Si6CSn5 (C2)

Si6CSn5 was derived from Si6CGe5 (C2; itself made from SiGe by substitution) by replacing Ge by Sn.

We optimised the atoms and lattice with plane-wave r2SCAN in our DFT code, keeping the symmetry. We then ran MGGAC (VASP) on the result. For comparison we relaxed it with the machine-learned potential SevenNet-0.

Computing times, on virtual CPUs of a shared Intel Xeon server
Method | k-points | One run
r2SCAN (our DFT code) | 6×6×4 | 1.7 min on 6 CPUs
r2SCAN (VASP) | 6×6×4 | not given
MGGAC (VASP) | 6×6×4 | not given
rSCAN (VASP) | 6×6×4 | not given
SevenNet-0 | n/a | under 1 s on 1 CPU
One run is the wall time to compute the 12-atom cell from scratch, at fixed geometry with those k-points, plus any analysis of its bands, orbitals and charges, which differs between methods.

The formation energy's elemental references include diamond-cubic C. MGGAC is a meta-GGA whose exchange comes from a model hole and depends on the kinetic energy density alone.

Method | Band gap (eV) | Formation energy (eV/atom) | Volume per atom (Å³) | Bulk modulus (GPa)
r2SCAN | 0.00 | 0.277 | 23.39 | n/a
SevenNet-0 | n/a | 0.296 | 23.57 | 63
MGGAC | 0.40 | n/a | n/a | n/a

It has no band gap in r2SCAN. The tight-binding model GFN1-xTB has no result, as it relaxes the crystal to another structure.

At 0 K, SevenNet-0 finds no imaginary vibration in a supercell of 48 atoms. In r2SCAN it is unstable against its elements.

The crystal is monoclinic (C2). Its primitive cell in extended XYZ format, in Å:
12
Lattice="6.3475 -2.859 0.0128 6.3475 2.859 0.0128 -2.5237 0 7.7293" pbc="T T T"
C 5.086 -0.457 3.877
Si 8.298 0.841 7.103
Si 1.874 0.841 0.652
Si 5.652 0.683 2.341
Si 3.522 -1.543 3.384
Si 6.649 -1.543 4.37
Si 4.52 0.683 5.414
Sn 6.347 -0.452 0.013
Sn 10.183 -0.488 1.495
Sn 1.226 -0.467 2.732
Sn 8.945 -0.467 5.023
Sn -0.012 -0.488 6.26